Relaxed structures: CaF2

A uniaxial stress strained CaF2 along [110]. Positive strain is tensile. The atoms and the rest of the lattice relaxed, so that the only stress is the imposed one.

CaF2 (Fm-3m), relaxed in WC (GPAW):
{"group": "Fm-3m", "cell": {"a": 5.424}, "sites": [["Ca", "4a", 0, 0, 0], ["F", "8c", 0.25, 0.25, 0.25]]}

CaF2 (Fm-3m), -1.5% uniaxial strain along [110], relaxed in r2SCAN (our DFT code):
{"group": "Immm", "cell": {"a": 3.788, "b": 3.873, "c": 5.452}, "sites": [["Ca", "2a", 0, 0, 0], ["F", "4j", 0, 0.5, 0.2484]]}

CaF2 (Fm-3m), -1.5% uniaxial strain along [110], relaxed in PBEsol (our DFT code):
{"group": "Immm", "cell": {"a": 3.775, "b": 3.861, "c": 5.433}, "sites": [["Ca", "2a", 0, 0, 0], ["F", "4j", 0, 0.5, 0.2485]]}

CaF2 (Fm-3m), -1.5% uniaxial strain along [110], relaxed in WC (GPAW):
{"group": "Immm", "cell": {"a": 3.778, "b": 3.862, "c": 5.437}, "sites": [["Ca", "2a", 0, 0, 0], ["F", "4j", 0, 0.5, 0.2484]]}

CaF2 (Fm-3m), -0.75% uniaxial strain along [110], relaxed in r2SCAN (our DFT code):
{"group": "Immm", "cell": {"a": 3.817, "b": 3.86, "c": 5.446}, "sites": [["Ca", "2a", 0, 0, 0], ["F", "4j", 0, 0.5, 0.2492]]}

CaF2 (Fm-3m), -0.75% uniaxial strain along [110], relaxed in PBEsol (our DFT code):
{"group": "Immm", "cell": {"a": 3.804, "b": 3.847, "c": 5.427}, "sites": [["Ca", "2a", 0, 0, 0], ["F", "4j", 0, 0.5, 0.2492]]}

CaF2 (Fm-3m), -0.75% uniaxial strain along [110], relaxed in WC (GPAW):
{"group": "Immm", "cell": {"a": 3.806, "b": 3.849, "c": 5.43}, "sites": [["Ca", "2a", 0, 0, 0], ["F", "4j", 0, 0.5, 0.2492]]}

CaF2 (Fm-3m), +0.75% uniaxial strain along [110], relaxed in r2SCAN (our DFT code):
{"group": "Immm", "cell": {"a": 3.833, "b": 3.875, "c": 5.433}, "sites": [["Ca", "2a", 0, 0, 0], ["F", "4j", 0, 0.5, 0.2493]]}

CaF2 (Fm-3m), +0.75% uniaxial strain along [110], relaxed in PBEsol (our DFT code):
{"group": "Immm", "cell": {"a": 3.819, "b": 3.862, "c": 5.415}, "sites": [["Ca", "2a", 0, 0, 0], ["F", "4j", 0, 0.5, 0.2493]]}

CaF2 (Fm-3m), +0.75% uniaxial strain along [110], relaxed in WC (GPAW):
{"group": "Immm", "cell": {"a": 3.822, "b": 3.864, "c": 5.418}, "sites": [["Ca", "2a", 0, 0, 0], ["F", "4j", 0, 0.5, 0.2493]]}

CaF2 (Fm-3m), +1.5% uniaxial strain along [110], relaxed in r2SCAN (our DFT code):
{"group": "Immm", "cell": {"a": 3.82, "b": 3.904, "c": 5.428}, "sites": [["Ca", "2a", 0, 0, 0], ["F", "4j", 0, 0.5, 0.2486]]}

CaF2 (Fm-3m), +1.5% uniaxial strain along [110], relaxed in PBEsol (our DFT code):
{"group": "Immm", "cell": {"a": 3.806, "b": 3.89, "c": 5.41}, "sites": [["Ca", "2a", 0, 0, 0], ["F", "4j", 0, 0.5, 0.2486]]}

CaF2 (Fm-3m), +1.5% uniaxial strain along [110], relaxed in WC (GPAW):
{"group": "Immm", "cell": {"a": 3.808, "b": 3.893, "c": 5.412}, "sites": [["Ca", "2a", 0, 0, 0], ["F", "4j", 0, 0.5, 0.2486]]}

CaF2 (Fm-3m), +1.5% uniaxial strain along [110], other dimensions held, relaxed in r2SCAN (our DFT code):
{"group": "Immm", "cell": {"a": 3.846, "b": 3.904, "c": 5.439}, "sites": [["Ca", "2a", 0, 0, 0], ["F", "4j", 0, 0.5, 0.2491]]}

CaF2 (Fm-3m), +1.5% uniaxial strain along [110], other dimensions held, relaxed in PBEsol (our DFT code):
{"group": "Immm", "cell": {"a": 3.833, "b": 3.89, "c": 5.421}, "sites": [["Ca", "2a", 0, 0, 0], ["F", "4j", 0, 0.5, 0.2491]]}

CaF2 (Fm-3m), +1.5% uniaxial strain along [110], other dimensions held, relaxed in WC (GPAW):
{"group": "Immm", "cell": {"a": 3.835, "b": 3.893, "c": 5.424}, "sites": [["Ca", "2a", 0, 0, 0], ["F", "4j", 0, 0.5, 0.2491]]}
